Relaxed structures: MgAg

One point defect at a time was put into MgAg: Mg vacancy; O interstitial. The perfect cell has 32 atoms. Its lattice was held, and the atoms relaxed.

A neutral Mg vacancy in MgAg (R-3m), 32-atom cell, relaxed in LDA (VASP):
{"group": "R-3m", "cell": {"a": 11.925, "c": 13.539}, "sites": [["Ag", "3b", 0, 0, 0.5], ["Ag", "9d", 0, 0.5, 0.5], ["Ag", "18g", 0, 0.2519, 0.5], ["Ag", "18h", 0.0816, 0.1633, 0.1681], ["Mg", "9e", 0, 0.5, 0], ["Mg", "18f", 0, 0.2429, 0], ["Mg", "18h", 0.0844, 0.1689, 0.6659]]}

A neutral O interstitial in MgAg (R-3m), 32-atom cell, relaxed in LDA (VASP):
{"group": "R3m", "cell": {"a": 11.925, "c": 13.539}, "sites": [["Ag", "3a", 0, 0, 0.9913], ["Ag", "9b", 0.0014, 0.5007, 0.0008], ["Ag", "9b", 0.0823, 0.1647, 0.6669], ["Ag", "9b", 0.1807, 0.0904, 0.3422], ["Ag", "18c", 0.0861, 0.4159, 0.668], ["Mg", "3a", 0, 0, 0.4989], ["Mg", "9b", 0.0053, 0.5026, 0.5012], ["Mg", "9b", 0.0864, 0.1728, 0.1642], ["Mg", "9b", 0.1676, 0.0838, 0.832], ["Mg", "18c", 0.0014, 0.2515, 0.503], ["O", "3a", 0, 0, 0.2119]]}
